Crystal record: ScNi4As2 (P42/mnm)

The starting structure is Materials Project mp-1104526.

VASP relaxed the atoms and the lattice in PBE, with PBE PAW potentials (Sc_sv, Ni_pv, As), a 520 eV cutoff, Gaussian smearing of 0.1 eV and 4×4×7 k-points along the computed cell's own vectors. The spins are collinear and spin–orbit coupling is left out, so no moment has an orbital part. An atom's moment is the part within a sphere round it, so the atoms' moments needn't add up to the cell's.

Computing times, on virtual CPUs of a shared Intel Xeon server
Method | k-points | Work | Runs | Total CPU time
PBE (VASP) | 4×4×7 | 1 cell of 14 atoms, relaxed | 5 | 5.2 h
A total includes any relaxation, mostly from another method's geometry, and further runs for band edges, spin states, other properties or references, whose cells and meshes can differ.

The PBE formation energy is against the pure elements, each relaxed by the same method, and has no fitted corrections. In a test on known compounds, such values lay typically 0.05 eV per atom from measured enthalpies, and over 0.18 in one case of ten. It doesn't show whether the crystal is stable against other compounds.

The crystal is tetragonal (P42/mnm). Its 14-atom cell in POSCAR format:
ScNi4As2
1.0
7.0815 0 0
0 7.0815 0
0 0 3.7581
Sc Ni As
2 8 4
Direct
0.5 0.5 0
0 0 0.5
0.5899 0.155 0.5
0.4101 0.845 0.5
0.0899 0.345 0
0.9101 0.655 0
0.155 0.5899 0.5
0.845 0.4101 0.5
0.345 0.0899 0
0.655 0.9101 0
0.7174 0.7174 0.5
0.2826 0.2826 0.5
0.2174 0.7826 0
0.7826 0.2174 0

Spin moments in μB, in the same order of atoms:
PBE: 0.00 0.00 0.00 0.00 0.00 0.00 0.00 0.00 0.00 0.00 0.00 0.00 0.00 0.00

Property | Method and value
Net spin moment of the 14-atom cell | PBE gives 0.00 μB
Formation energy | PBE gives −0.585 eV/atom
Volume | PBE gives 13.46 Å³ per atom

In PBE the state given has no atom with a moment of 0.1 μB or more, and no gap or one of under 0.1 eV. Its spins started with sizes of 1.5 μB on Ni. The crystal was first relaxed from a start with parallel spins, and two other patterns of signs were then tried at that geometry. Both ended with much the same moments as the first. An order that wasn't tried may lie lower. The relaxation kept the symmetry of the atoms and their starting spins. Any distortions of under 0.02 Å were then averaged out.